Crystal record: BaScIn2 (P4/mmm)

BaScIn2 was built from BaYIn2 (P4/mmm) by replacing Y by Sc.

Method
r2SCAN: meta-GGA DFT (our DFT code), gave the structure
HSE06: hybrid DFT (our DFT code), relaxed for itself
PBEsol: plane-wave DFT (our DFT code), relaxed for itself
PET-OMAD-S: machine-learned potential, relaxed for itself

Computing times, on virtual CPUs of a shared AMD EPYC server
Method | k-points | One run
r2SCAN (our DFT code) | 10×10×5 | 42 s on 1 CPU
r2SCAN (GPAW) | 10×10×5 | not given
PBEsol (our DFT code) | 10×10×5 | 27 s on 1 CPU
r2SCAN+SOC (our DFT code) | 10×10×5 | 5.7 min on 2 CPUs
OFR2 (VASP) | 10×10×5 | not given
HSE06 (our DFT code) | 8×8×4 | 57 s on 2 CPUs
PET-OMAD-S | n/a | under 1 s on 1 CPU
One run is the wall time to compute the 4-atom cell from scratch, at fixed geometry with those k-points, plus any analysis of its bands, orbitals and charges, which differs between methods.

A machine-learned potential finds that this structure, once disturbed, distorts and gains at least 7 meV per atom. The Fermi velocity is from interpolated bands, which at times puts it 10 to 20% too low. HSE06 tends to make a metal's bands too wide and its moments too large, so a GGA is often nearer to measurement. The density of states is a broadened average over interpolated bands, and can be 20% or more from the value at the Fermi level itself.

Structure
The crystal is tetragonal (P4/mmm). Its primitive cell in fractional coordinates:
a, b, c = 3.814, 3.814, 8.06 Å; α, β, γ = 90°, 90°, 90°
Sc 0 0 0.5
In 0.5 0.5 0.3072
In 0.5 0.5 0.6928
Ba 0 0 0

Stability
At 0 K, HSE06 finds no imaginary vibration at the zone centre, though PET-OMAD-S finds almost no stiffness against one strain.

Properties
Property | r2SCAN | HSE06 | PBEsol | PET-OMAD-S
Formation energy (eV/atom) | −0.518 | −0.461 | −0.446 | −0.427
Volume per atom (Å³) | 29.32 | 29.34 | 27.98 | 28.01
Bulk modulus (GPa) | n/a | 41 | n/a | n/a
Density of states at E_F (states/eV per atom) | 0.72 | 0.59 | 0.74 | n/a
Highest phonon at Γ (cm⁻¹) | n/a | 162 | 165 | 168
Mean Fermi velocity (10⁵ m/s) | 4.3 | 5.1 | 3.8 | n/a

It has no band gap in r2SCAN, and the states at the Fermi level are mainly Sc d and In p. It has none in HSE06 either.